Trigonal Ti2Nb2B3 from first principles

Ti2Nb2B3 was derived from Ti2Nb2C3 (R-3m; itself made from Nb4C3 by substitution) by replacing C by B.

Method
The geometry is from r2SCAN (VASP, 520 eV cutoff) under symmetry constraints. Values from PBEsol (Quantum ESPRESSO) and the machine-learned potential MACE-MPA-0 follow a separate relaxation.

Computing times, on virtual CPUs of a shared Intel Xeon server
Method | k-points | One run
r2SCAN (VASP) | 14×14×14 | not given
PBEsol (Quantum ESPRESSO) | 14×14×14 | 4.6 min on 8 CPUs
OFR2 (VASP) | 14×14×14 | not given
MACE-MPA-0 | n/a | under 1 s on 1 CPU
One run is the wall time to compute the 7-atom cell from scratch, at fixed geometry with those k-points, plus any analysis of its bands, orbitals and charges, which differs between methods.

A machine-learned potential finds that this structure, once disturbed, distorts and gains at least 23 meV per atom. The density of states is a broadened average over interpolated bands, and can be 20% or more from the value at the Fermi level itself.

Structure
The crystal is trigonal (R-3m). Its primitive cell in extended XYZ format, in Å:
7
Lattice="3.2489 0 0 -1.6245 -2.8137 0 0 1.8758 -10.0022" pbc="T T T"
B 1.624 -0.938 -2.606
B 0 0 0
B 0 0 -7.396
Ti 1.624 0.938 -8.726
Ti 0 -1.876 -1.276
Nb 1.624 -0.938 -6.211
Nb 0 0 -3.791

Properties
Method | Formation energy (eV/atom) | Volume per atom (Å³) | Density of states at E_F (states/eV per atom)
r2SCAN | −0.342 | 13.06 | 0.84
PBEsol | −0.307 | 12.71 | 0.86
MACE-MPA-0 | −0.394 | 12.92 | n/a

It has no band gap in r2SCAN, and the states at the Fermi level are mainly Nb d and Ti d.

Stability
At 0 K, MACE-MPA-0 finds it unstable against strain.